Relaxed structures: Rh8Al5Ga3

The Al and Ga atoms of Rh8Al5Ga3 were arranged in different patterns on the sites that they share. All patterns used one cell of 16 atoms with 8 of these sites, and the atoms and the lattice relaxed.

Rh8Al5Ga3 (P1), P1 order with 58% unlike pairs, relaxed in r2SCAN:
16
Lattice="4.7947 0.0001 4.7957 -0.0057 4.8035 4.8015 -4.8035 0.0026 4.8046" pbc="T T T"
Ga -0.462 0.443 2.846
Rh -1.907 1.905 4.307
Ga 0.455 2.846 4.364
Rh -4.295 0.514 5.317
Rh 0.499 0.497 5.306
Al -2.846 1.962 6.746
Rh -0.507 2.908 6.698
Al 1.954 1.954 6.751
Ga -0.461 0.458 7.645
Rh -2.916 4.299 7.702
Rh 1.885 4.297 7.698
Rh -1.9 1.9 9.104
Al 0.449 2.849 9.159
Al -1.967 4.354 10.047
Al 2.822 4.351 10.048
Rh -0.516 2.915 11.486

Rh8Al5Ga3 (P1), P1 order with 58% unlike pairs, relaxed in PBEsol:
16
Lattice="4.7828 -0.0001 4.7842 -0.0035 4.7899 4.7876 -4.7882 0.0016 4.7896" pbc="T T T"
Ga -0.459 0.444 2.84
Rh -1.901 1.9 4.295
Ga 0.454 2.838 4.348
Rh -4.283 0.51 5.3
Rh 0.499 0.495 5.291
Al 1.95 1.947 6.733
Al -2.837 1.953 6.73
Rh -0.502 2.899 6.679
Ga -0.457 0.454 7.626
Rh -2.903 4.288 7.677
Rh 1.883 4.286 7.676
Rh -1.893 1.895 9.079
Al 0.449 2.84 9.13
Al -1.957 4.341 10.018
Al 2.823 4.339 10.019
Rh -0.509 2.905 11.455

Rh8Al5Ga3 (P1), P1 order with 50% unlike pairs, relaxed in r2SCAN:
16
Lattice="4.8044 -0.0033 4.7971 0.0033 4.8001 4.7978 -4.7969 0.0026 4.8038" pbc="T T T"
Ga -0.438 0.458 2.84
Rh -1.884 1.888 4.287
Al 0.46 2.849 4.344
Rh -4.283 0.501 5.296
Rh 0.514 0.512 5.307
Al -2.829 1.95 6.75
Al 1.956 1.963 6.743
Rh -0.494 2.902 6.684
Al -0.443 0.451 7.632
Rh -2.906 4.297 7.703
Rh 1.913 4.303 7.682
Rh -1.898 1.906 9.096
Ga 0.458 2.833 9.139
Ga 2.86 4.348 10.029
Al -1.949 4.355 10.05
Rh -0.489 2.911 11.489

Rh8Al5Ga3 (P1), P1 order with 50% unlike pairs, relaxed in PBEsol:
16
Lattice="4.7916 -0.0022 4.7844 0.0042 4.7874 4.7852 -4.7834 0.0025 4.7904" pbc="T T T"
Ga -0.439 0.455 2.833
Rh -1.88 1.885 4.277
Al 0.457 2.841 4.331
Rh -4.272 0.499 5.281
Rh 0.512 0.51 5.292
Al -2.823 1.948 6.729
Al 1.954 1.954 6.726
Rh -0.489 2.893 6.668
Al -0.441 0.451 7.615
Rh -2.896 4.286 7.681
Rh 1.909 4.294 7.661
Rh -1.892 1.901 9.072
Ga 0.459 2.83 9.114
Al -1.938 4.343 10.019
Ga 2.853 4.337 10.005
Rh -0.486 2.903 11.459

Rh8Al5Ga3 (R3), relaxed in PBEsol:
{"group": "R3", "cell": {"a": 6.774, "c": 16.564}, "sites": [["Al", "3a", 0, 0, 0.2031], ["Al", "3a", 0, 0, 0.7029], ["Al", "9b", 0.1042, 0.7084, 0.5981], ["Ga", "9b", 0.1023, 0.709, 0.0983], ["Rh", "3a", 0, 0, 0.0507], ["Rh", "3a", 0, 0, 0.5531], ["Rh", "9b", 0.0267, 0.2637, 0.8156], ["Rh", "9b", 0.0273, 0.2643, 0.315]]}
